Cubic Ba2MgMnO6 from first principles

This crystal was derived from Ba2CaMnO6 (I4/m) by replacing Ca by Mg.

How was it computed?
The geometry is from r2SCAN (VASP, 520 eV cutoff) under symmetry constraints. Values from PBEsol (VASP) and the machine-learned potential CHGNet 0.3.0 follow a separate relaxation.

Computing times, on virtual CPUs of a shared Intel Xeon server
Method | k-points | One run
r2SCAN (VASP) | 8×8×8 | not given
r2SCAN (GPAW) | 8×8×8 | 7.2 min on 8 CPUs
PBEsol (VASP) | 8×8×8 | not given
rMS-RPBEl (VASP) | 8×8×8 | not given
LAK (VASP) | 8×8×8 | not given
HSE06 (VASP) | 5×5×5 | not given
CHGNet 0.3.0 | n/a | under 1 s on 1 CPU
PBEsol+DMFT (w2dynamics) | 10×10×10 | not given
One run is the wall time to compute the 10-atom cell from scratch, at fixed geometry with those k-points, plus any analysis of its bands, orbitals and charges, which differs between methods. DMFT's k-points and times are for primitive cells, which can have fewer atoms, and one run covers its bands and all the iterations of its loop.

r2SCAN tends to overstate a metal's moments. The formation energy's elemental references include antiferromagnetic fcc Mn. The density of states is a broadened average over interpolated bands, and can be 20% or more from the value at the Fermi level itself. The spins were started parallel, and another order may lie lower.

Where are the atoms?
The crystal is cubic, Fm-3m (No. 225), with a = 7.958 Å. Its sites are O 24e (0, 0, 0.264); Mg 4a (0, 0, 0); Mn 4b (0, 0, 1/2); Ba 8c (1/4, 1/4, 1/4).

What does the calculation predict?
Formation energy (eV/atom): r2SCAN gives −2.444, PBEsol gives −2.339
Spin moment per atom (μB): r2SCAN gives 0.10, PBEsol gives 0.10
Volume per atom (Å³): r2SCAN gives 12.60, PBEsol gives 12.15, CHGNet 0.3.0 gives 13.50
Bulk modulus (GPa): CHGNet 0.3.0 gives 104
Density of states at E_F (states/eV per atom): r2SCAN gives 0.86, PBEsol gives 0.54

It has no band gap in r2SCAN, and the states at the Fermi level are mainly O p and Mn d. Dynamical mean-field theory (PBEsol+DMFT in w2dynamics; U = 6.8 eV and J = 0.76 eV on Mn d; a static U of 8 eV on O p) describes the paramagnet at 600 K. Such results depend on U and J, and some true Mott insulators stay metals. The paramagnet is a metal whose quasiparticles are damped, so its mass enhancement is rough. It has a mass enhancement of 1.9 and unscreened d moments of up to 1.3 μB.

What is known of its stability?
At 0 K, CHGNet 0.3.0 finds no imaginary vibration in a supercell of 80 atoms.